Crystal record: TiTaMo6 (Amm2)

TiTaMo6 was derived from TiTaW6 (Amm2) by replacing W by Mo.

r2SCAN: meta-GGA DFT, gave the structure
HSE06: hybrid DFT, relaxed for itself

Computing times, on virtual CPUs of a shared AMD EPYC server
Method | k-points | One run
r2SCAN | 8×7×7 | 98 s on 1 CPU
r2SCAN+SOC | 8×7×7 | 2.2 min on 2 CPUs
HSE06 | 7×6×6 | 75 s on 6 CPUs
One run is the wall time to compute the 8-atom cell from scratch, at fixed geometry with those k-points, plus any analysis of its bands, orbitals and charges, which differs between methods.

The resistivity is only the part that phonons cause in a perfect, ordered crystal, by the Boltzmann equation with harmonic phonons and no thermal expansion. In tests, half of 74 compounds measured 1.1 to 2 times r2SCAN's value, or 1.2 to 2.1 times PBEsol's, in part from their defects. A quarter measured more, carbides often several times as much, and a few about a third less than was computed. Spin-orbit coupling is left out, and can matter with Ta: in tests with Ta, W, Re, Ir and Pt, leaving it out put the resistivity 4 to 36% low. The mean over directions is the inverse of the mean conductivity, and is near a polycrystal's value. HSE06 tends to make a metal's bands too wide and its moments too large, so a GGA is often nearer to measurement.

The crystal is orthorhombic (Amm2). Its primitive cell in POSCAR format:
TiTaMo6
1.0
4.4843 0 0
0 3.1647 4.4659
0 -3.1647 4.4659
Ti Ta Mo
1 1 6
Direct
0 0.999 0.999
0.5 0.753 0.753
0 0.5015 0.5015
0.5 0.2479 0.2479
0 0.0039 0.4963
0 0.4963 0.0039
0.5 0.253 0.7484
0.5 0.7484 0.253

Property | Method and value
Formation energy (eV/atom) | r2SCAN gives −0.124, HSE06 gives −0.107
Volume per atom (Å³) | r2SCAN gives 15.84, HSE06 gives 15.66
Resistivity from phonons at 300 K (mean over directions), in μΩ cm | r2SCAN gives 6.4
Bulk modulus (GPa) | HSE06 gives 255

It has no band gap in r2SCAN, and the states at the Fermi level are mainly Mo d. It has none in HSE06 either.

At 0 K, r2SCAN finds no imaginary vibration in a supercell of 96 atoms, though the machine-learned potential SevenNet-0 finds it unstable, with imaginary vibration in a supercell of 64 atoms (down to 35i cm⁻¹).